Tetragonal ScHfZr2N from first principles

The starting structure is a calculated one from the Alexandria database (agm001659837).

Our DFT code relaxed the cell in r2SCAN, with our DFT code's soft PAW datasets, plane waves to 500 eV, Gaussian smearing of 0.1 eV. A copy was also relaxed with PBEsol (our DFT code).

Computing times, on virtual CPUs of a shared AMD EPYC server
Method | k-points | One run
r2SCAN (our DFT code) | 8×8×8 | 44 s on 1 CPU
PBEsol (our DFT code) | 8×8×8 | 30 s on 1 CPU
MS2 (VASP) | 8×8×8 | not given
mBEEF (VASP) | 8×8×8 | not given
HSE06 (our DFT code) | 7×7×7 | 49 s on 4 CPUs
HSEsol+SOC (our DFT code) | 7×7×7 | 2.9 min on 12 CPUs
One run is the wall time to compute the 5-atom cell from scratch, at fixed geometry with those k-points, plus any analysis of its bands, orbitals and charges, which differs between methods.

The plasma energy is the unscreened one, from the bands' slopes on the Fermi surface, which was sampled on a fine grid of its own, and not on the k-mesh. It is not the plasmon's energy, which is shifted by transitions between bands. Among metals that have been measured, Drude fits to optical data mostly come within 10% of such values for simple and noble metals. They are up to about 40% lower for transition metals and their compounds, and lower still for strongly correlated ones. The mean over directions is a root mean square. Spin-orbit coupling can matter with Hf: in tests on metals with 5d elements, it lowered the plasma energy by 5% typically and 17% at most. The product ρλ of resistivity and mean free path follows from the Fermi surface alone, which was sampled on a fine grid of its own, and not on the k-mesh. It assumes one mean free path λ for all electrons, and gives neither ρ nor λ by itself. The smaller it is, the less resistivity a thin film's or wire's surfaces add. As a guide to real films it is rough: among metals that have been measured, fits to resistivity against thickness match it for some, and are larger for most, at times tenfold. The mean over directions is a harmonic one. Spin-orbit coupling can matter with Hf: in tests on W and Pt, it raised ρλ by 10 to 25%.

The crystal is tetragonal (P4/mmm). Its primitive cell in extended XYZ format, in Å:
5
Lattice="4.6141 0 0 0 4.6141 0 0 0 4.4227" pbc="T T T"
N 2.307 2.307 2.211
Sc 0 0 0
Zr 0 2.307 2.211
Zr 2.307 0 2.211
Hf 2.307 2.307 0

At 0 K, PBEsol in the program VASP finds no imaginary vibration at the zone centre.

Formation energy (eV/atom): r2SCAN gives −0.775, PBEsol gives −0.781
Volume per atom (Å³): r2SCAN gives 18.83, PBEsol gives 18.24
Drude plasma energy (mean over directions), in eV: r2SCAN gives 3.24, PBEsol gives 3.61
Resistivity times mean free path, ρλ (mean over directions), in 10⁻¹⁶ Ω m²: r2SCAN gives 14.5, PBEsol gives 12.5

It has no band gap in r2SCAN, and the states at the Fermi level are mainly Zr d and Sc d. It has none in HSE06 or HSEsol+SOC either.